Relaxed structures: Sn2TeSe6

In Sn2TeSe6, every Sn atom was replaced by Ge, Zr or Pb. Each began in the structure of Sn2TeSe6, and the atoms and the lattice relaxed within its symmetry.

Sn2TeSe6 (C2/m), relaxed in rVV10 (our DFT code):
{"group": "C2/m", "cell": {"a": 16.615, "b": 3.967, "c": 7.732, "beta": 100.83}, "sites": [["Se", "4i", 0.0038, 0.5, 0.7345], ["Se", "4i", 0.1625, 0, 0.5862], ["Se", "4i", 0.1754, 0, 0.0834], ["Sn", "4i", 0.1674, 0.5, 0.3344], ["Te", "2a", 0, 0, 0]]}

Sn2TeSe6 (C2/m), relaxed in LDA (CP2K):
{"group": "C2/m", "cell": {"a": 16.157, "b": 3.843, "c": 7.518, "beta": 101.02}, "sites": [["Se", "4i", 0.0033, 0.5, 0.7315], ["Se", "4i", 0.1627, 0, 0.5865], ["Se", "4i", 0.1761, 0, 0.0848], ["Sn", "4i", 0.1674, 0.5, 0.3351], ["Te", "2a", 0, 0, 0]]}

Ge2TeSe6 (C2/m), relaxed in rVV10 (our DFT code):
{"group": "C2/m", "cell": {"a": 16.265, "b": 3.798, "c": 7.555, "beta": 102.02}, "sites": [["Ge", "4i", 0.1699, 0.5, 0.3435], ["Se", "4i", 0.0002, 0.5, 0.7227], ["Se", "4i", 0.1659, 0, 0.5859], ["Se", "4i", 0.1785, 0, 0.1002], ["Te", "2a", 0, 0, 0]]}

Zr2TeSe6 (C2/m), relaxed in rVV10 (our DFT code):
{"group": "C2/m", "cell": {"a": 17.027, "b": 3.886, "c": 7.695, "beta": 101.92}, "sites": [["Se", "4i", 0.0053, 0.5, 0.2714], ["Se", "4i", 0.1669, 0, 0.5871], ["Se", "4i", 0.1701, 0, 0.0868], ["Te", "2a", 0, 0, 0], ["Zr", "4i", 0.1707, 0.5, 0.338]]}

Pb2TeSe6 (C2/m), relaxed in rVV10 (our DFT code):
{"group": "C2/m", "cell": {"a": 13.902, "b": 4.121, "c": 9.152, "beta": 90.82}, "sites": [["Pb", "4i", 0.1544, 0.5, 0.6693], ["Se", "4i", 0.0664, 0.5, 0.2242], ["Se", "4i", 0.1199, 0, 0.3896], ["Se", "4i", 0.1883, 0, 0.8787], ["Te", "2a", 0, 0, 0]]}

Pb2TeSe6 (C2/m), relaxed in LDA (CP2K):
{"group": "C2/m", "cell": {"a": 13.316, "b": 3.994, "c": 8.707, "beta": 90.05}, "sites": [["Pb", "4i", 0.158, 0.5, 0.6656], ["Se", "4i", 0.0628, 0.5, 0.2259], ["Se", "4i", 0.119, 0, 0.4015], ["Se", "4i", 0.194, 0, 0.8774], ["Te", "2a", 0, 0, 0]]}

Ge2TeSe6 (C2/m), held on the lattice of Sn2TeSe6, relaxed in rVV10 (our DFT code):
{"group": "C2/m", "cell": {"a": 16.543, "b": 3.971, "c": 7.772, "beta": 100.92}, "sites": [["Ge", "4i", 0.1711, 0.5, 0.3421], ["Se", "4i", 0.004, 0.5, 0.2706], ["Se", "4i", 0.1666, 0, 0.5787], ["Se", "4i", 0.1787, 0, 0.1068], ["Te", "2a", 0, 0, 0]]}
